Relaxed structures: SrB2MnO6

In SrB2MnO6, one O atom in 24 was replaced by N, S or Se. All runs used one cell of 40 atoms, in which the atoms and the lattice relaxed.

SrB2MnO6 (R-3), spin-polarized, relaxed in HSE06:
{"group": "R-3", "cell": {"a": 4.777, "c": 16.411}, "sites": [["B", "6c", 0, 0, 0.2285], ["Mn", "3b", 0, 0, 0.5], ["O", "18f", 0.0209, 0.6052, 0.9005], ["Sr", "3a", 0, 0, 0]]}

N substituting for O in SrB2MnO6 (R-3), 1 in 24, spin-polarized, relaxed in r2SCAN:
40
Lattice="0.0038 5.5477 5.4666 -4.8053 -2.7722 5.4616 4.7897 -2.7589 5.4548" pbc="T T T"
Mn 2.39 -1.37 2.739
O 0.89 -1.06 3.837
O -1.359 -0.295 3.841
B -0.007 -0.015 3.761
O 0.414 1.273 3.874
Sr -2.354 1.365 5.447
Sr 2.336 1.396 5.414
Sr -0.028 -2.762 5.457
O -2.865 -2.665 7.098
O 1.929 -2.67 7.071
O -1.058 -1.117 7.083
O 3.739 -1.145 7.109
O -3.299 -0.326 7.098
O 1.503 -0.328 7.086
O -0.443 1.489 7.087
O 1.363 3.038 7.089
O -0.878 3.827 7.088
B -2.41 -1.368 7.18
B 2.39 -1.377 7.168
B 0.014 2.783 7.175
Mn -0.002 0.009 8.193
Mn 4.758 0.046 8.187
Mn -2.389 4.159 8.181
B -0.006 -2.763 9.208
B -2.411 1.379 9.218
B 2.375 1.403 9.221
O 0.88 -3.816 9.268
O -1.356 -3.015 9.31
O 0.462 -1.473 9.289
O -1.507 0.343 9.297
O 3.266 0.36 9.304
O -3.752 1.114 9.345
O 1.029 1.157 9.302
O -1.951 2.674 9.274
O 2.857 2.689 9.285
Sr -0.014 -5.518 10.919
O 1.356 0.303 12.462
N -0.415 -1.313 12.553
B 0.018 0.067 12.636
O -0.9 1.076 12.578

N substituting for O in SrB2MnO6 (R-3), 1 in 24, spin-polarized, relaxed in PBEsol:
40
Lattice="-0.0022 5.5348 5.4271 -4.8046 -2.7646 5.4262 4.7756 -2.7505 5.408" pbc="T T T"
Mn 2.379 -1.374 2.713
B -0.002 0.001 3.722
O 0.884 -1.063 3.807
O -1.361 -0.275 3.808
O 0.429 1.288 3.826
Sr -0.029 -2.754 5.415
Sr -2.365 1.351 5.415
Sr 2.336 1.391 5.374
O -2.884 -2.672 7.046
O 1.912 -2.659 7.011
O -1.059 -1.134 7.042
O 3.726 -1.125 7.026
O 1.484 -0.311 7.034
O -0.472 1.479 7.041
O 1.355 3.014 7.034
O -0.884 3.828 7.032
B -2.418 -1.375 7.143
B 2.375 -1.362 7.108
O -3.293 -0.321 7.055
B -0.001 2.773 7.125
Mn -0.017 0.007 8.139
Mn -2.389 4.155 8.123
B -0.018 -2.761 9.138
B 2.362 1.389 9.15
O 0.869 -3.817 9.196
O -1.372 -3.01 9.242
O 0.452 -1.467 9.233
O -1.52 0.336 9.237
O 3.253 0.337 9.238
O 1.012 1.152 9.243
B -2.418 1.383 9.151
O -1.939 2.677 9.207
O 2.853 2.676 9.209
O -3.765 1.136 9.279
Sr -0.033 -5.5 10.837
O 1.344 0.307 12.356
N -0.413 -1.318 12.503
O -0.921 1.076 12.475
B 0.005 0.072 12.552
Mn -0.078 -2.67 13.514

S substituting for O in SrB2MnO6 (R-3), 1 in 24, spin-polarized, relaxed in r2SCAN:
40
Lattice="0.1661 5.6397 5.5406 -4.6039 -2.7957 5.3699 4.9839 -2.8235 5.6904" pbc="T T T"
Mn -2.307 -1.399 2.732
Mn 0.071 2.724 2.836
B 0.017 -0.06 3.838
O 0.981 -1.032 3.911
O -1.309 -0.378 3.942
O 0.353 1.254 3.997
Sr 0.18 -2.77 5.467
Sr -2.195 1.4 5.471
Sr 2.18 1.43 5.46
O -2.53 -2.707 7.083
O -0.727 -1.124 7.128
O -0.098 1.54 7.11
O 2.232 -2.765 7.247
B -2.07 -1.412 7.215
O -2.966 -0.386 7.19
O 1.828 -0.4 7.174
O -0.585 3.891 7.246
B 0.31 2.849 7.306
O 1.662 3.135 7.268
B 2.679 -1.467 7.369
O 4.041 -1.29 7.46
Mn -2.092 -4.153 8.233
Mn 0.318 0.006 8.262
B 0.273 -2.757 9.31
O 0.799 -1.482 9.313
O -1.205 0.367 9.342
O -3.473 1.073 9.327
B -2.125 1.387 9.258
O -1.091 -2.973 9.36
O 1.325 1.197 9.366
B 2.677 1.457 9.394
O -1.739 2.704 9.383
O 1.131 -3.831 9.47
O 3.123 2.763 9.522
O 3.55 0.403 9.57
Sr -4.419 2.82 10.913
S -0.065 -1.424 12.295
B 0.524 0.236 12.756
O 1.87 0.325 12.807
O -0.34 1.265 12.764

S substituting for O in SrB2MnO6 (R-3), 1 in 24, spin-polarized, relaxed in PBEsol:
40
Lattice="0.1682 5.6277 5.5034 -4.5878 -2.7881 5.3299 4.9764 -2.8185 5.6552" pbc="T T T"
Mn -2.3 -1.393 2.711
Mn 0.076 2.721 2.819
B 0.019 -0.061 3.807
O 0.973 -1.048 3.886
O -1.316 -0.361 3.913
O 0.373 1.252 3.966
Sr 0.187 -2.771 5.434
Sr -2.195 1.398 5.434
Sr 2.179 1.433 5.43
O -2.528 -2.705 7.028
O -0.708 -1.132 7.08
O -2.947 -0.373 7.137
O 1.833 -0.386 7.125
O -0.105 1.533 7.057
O 2.223 -2.761 7.196
B -2.057 -1.411 7.167
O 1.67 3.12 7.222
O -0.578 3.894 7.195
B 2.68 -1.461 7.323
B 0.311 2.842 7.26
O 4.047 -1.29 7.408
Mn -2.081 -4.145 8.176
Mn 0.325 0.008 8.205
B 0.277 -2.748 9.247
B -2.112 1.389 9.191
O -1.093 -2.958 9.296
O 0.81 -1.471 9.258
O -1.197 0.36 9.278
O -3.466 1.083 9.262
O 1.322 1.203 9.301
B 2.681 1.453 9.326
O -1.717 2.707 9.32
O 1.131 -3.83 9.407
O 3.547 0.389 9.512
O 3.135 2.759 9.46
Sr -4.4 2.818 10.836
S -0.061 -1.434 12.215
B 0.53 0.227 12.673
O 1.881 0.316 12.719
O -0.333 1.265 12.675

S substituting for O in SrB2MnO6 (R-3), 1 in 24, spin-polarized, relaxed in HSE06:
40
Lattice="0.1713 5.6208 5.5632 -4.588 -2.7902 5.391 4.9756 -2.8166 5.7211" pbc="T T T"
Mn -2.295 -1.393 2.743
Mn 0.078 2.713 2.852
O 0.982 -1.039 3.923
O -1.301 -0.373 3.945
B 0.025 -0.061 3.852
O 0.367 1.247 4.022
Sr 0.181 -2.764 5.494
Sr -2.183 1.394 5.493
Sr 2.189 1.419 5.493
O -2.515 -2.705 7.127
O -0.719 -1.121 7.167
O -2.956 -0.389 7.224
O 1.825 -0.401 7.223
O -0.086 1.528 7.151
O 2.244 -2.759 7.296
B -2.059 -1.411 7.256
B 0.317 2.836 7.344
O 1.665 3.125 7.303
O -0.58 3.873 7.278
B 2.682 -1.461 7.419
O 4.042 -1.275 7.5
Mn -2.083 -4.148 8.267
Mn 0.32 0.002 8.302
B 0.275 -2.755 9.343
B -2.116 1.385 9.287
O -1.085 -2.981 9.393
O 0.787 -1.479 9.353
O -1.198 0.367 9.373
O -3.461 1.074 9.353
O 1.326 1.183 9.406
B 2.675 1.445 9.424
O -1.73 2.7 9.414
O 1.138 -3.822 9.506
O 3.118 2.749 9.549
O 3.55 0.396 9.602
Sr -4.402 2.811 10.956
S -0.044 -1.429 12.354
B 0.536 0.233 12.823
O -0.334 1.253 12.818
O 1.877 0.326 12.875

Se substituting for O in SrB2MnO6 (R-3), 1 in 24, spin-polarized, relaxed in r2SCAN:
40
Lattice="0.2166 5.669 5.5879 -4.5674 -2.7961 5.3573 5.0389 -2.8182 5.7622" pbc="T T T"
Mn -2.291 -1.401 2.731
Mn 0.087 2.72 2.901
O 1.008 -1.024 3.92
B 0.019 -0.077 3.88
O -1.298 -0.43 3.988
O 0.306 1.241 4.092
Sr -2.056 1.409 5.519
Sr 2.164 1.451 5.484
Sr 0.223 5.65 5.59
O -2.438 -2.694 7.078
O -0.65 -1.086 7.144
B -1.989 -1.398 7.25
O 1.915 -0.387 7.227
O -0.004 1.58 7.161
O 2.315 -2.763 7.307
O -2.891 -0.381 7.278
O 1.754 3.178 7.328
O -0.499 3.927 7.314
B 0.401 2.89 7.369
B 2.754 -1.462 7.451
O 4.116 -1.301 7.594
Mn -2.021 -4.139 8.245
Mn 0.401 0.025 8.307
B 0.338 -2.741 9.338
O 0.874 -1.47 9.331
B -2.068 1.39 9.307
O -1.032 -2.948 9.378
O -1.133 0.382 9.384
O -3.414 1.059 9.395
O 1.395 1.233 9.417
O -1.7 2.712 9.425
O 1.185 -3.823 9.513
B 2.746 1.494 9.471
O 3.198 2.801 9.594
O 3.617 0.442 9.674
Sr 0.379 2.909 11.042
Se 0.053 -1.447 12.257
B 0.672 0.315 12.824
O -0.197 1.332 12.848
O 2.012 0.36 12.909

Se substituting for O in SrB2MnO6 (R-3), 1 in 24, spin-polarized, relaxed in PBEsol:
40
Lattice="0.2247 5.6598 5.5507 -4.5456 -2.7871 5.3096 5.0363 -2.8108 5.7283" pbc="T T T"
Mn -2.283 -1.394 2.705
Mn 0.094 2.717 2.886
B 0.022 -0.079 3.848
O 1.004 -1.038 3.891
O -1.304 -0.417 3.96
O 0.321 1.24 4.065
Sr -2.038 1.41 5.483
Sr 2.166 1.455 5.453
Sr 0.232 5.644 5.553
O -2.421 -2.689 7.011
O -0.62 -1.086 7.091
O 0.002 1.578 7.104
B -1.965 -1.392 7.196
O -2.863 -0.366 7.225
O 1.932 -0.368 7.18
O 2.316 -2.755 7.256
B 0.414 2.888 7.321
O 1.772 3.169 7.279
O -0.482 3.934 7.262
B 2.763 -1.453 7.405
O 4.131 -1.298 7.543
Mn -1.999 -4.128 8.178
Mn 0.418 0.031 8.248
B -2.049 1.393 9.235
O -1.025 -2.929 9.306
B 0.349 -2.728 9.272
O 0.892 -1.455 9.275
O -1.117 0.38 9.316
O -3.401 1.07 9.326
O 1.191 -3.818 9.446
O 1.4 1.245 9.35
B 2.758 1.497 9.403
O -1.675 2.718 9.357
O 3.221 2.802 9.529
O 3.619 0.433 9.616
Sr 0.378 2.9 10.96
Se 0.071 -1.456 12.168
B 0.694 0.307 12.733
O 2.039 0.354 12.816
O -0.173 1.333 12.753

Se substituting for O in SrB2MnO6 (R-3), 1 in 24, spin-polarized, relaxed in HSE06:
40
Lattice="0.2303 5.6518 5.6157 -4.5454 -2.7911 5.3756 5.042 -2.8122 5.8056" pbc="T T T"
Mn -2.277 -1.392 2.742
Mn 0.099 2.711 2.919
O 1.013 -1.036 3.935
B 0.033 -0.081 3.899
O -1.285 -0.428 3.994
O 0.326 1.228 4.127
Sr 2.181 1.437 5.527
Sr -2.011 1.409 5.552
Sr 0.229 5.638 5.614
O -2.406 -2.691 7.125
O -0.628 -1.08 7.188
O 0.025 1.57 7.209
B -1.965 -1.394 7.295
O -2.868 -0.383 7.315
O 1.928 -0.388 7.292
O 2.346 -2.755 7.373
B 0.423 2.88 7.414
O 1.771 3.172 7.371
O -0.482 3.91 7.351
B 2.774 -1.455 7.515
O 4.134 -1.282 7.645
Mn -2 -4.137 8.281
Mn 0.415 0.021 8.355
B -2.051 1.389 9.343
O -1.015 -2.961 9.416
B 0.35 -2.74 9.379
O 0.868 -1.466 9.378
O -1.115 0.386 9.424
O -3.393 1.06 9.425
O 1.407 1.219 9.468
B 2.756 1.482 9.513
O -1.685 2.709 9.464
O 1.204 -3.813 9.558
O 3.208 2.786 9.628
O 3.629 0.436 9.716
Sr 0.373 2.892 11.088
Se 0.106 -1.456 12.313
B 0.707 0.31 12.899
O -0.169 1.315 12.907
O 2.042 0.361 12.995
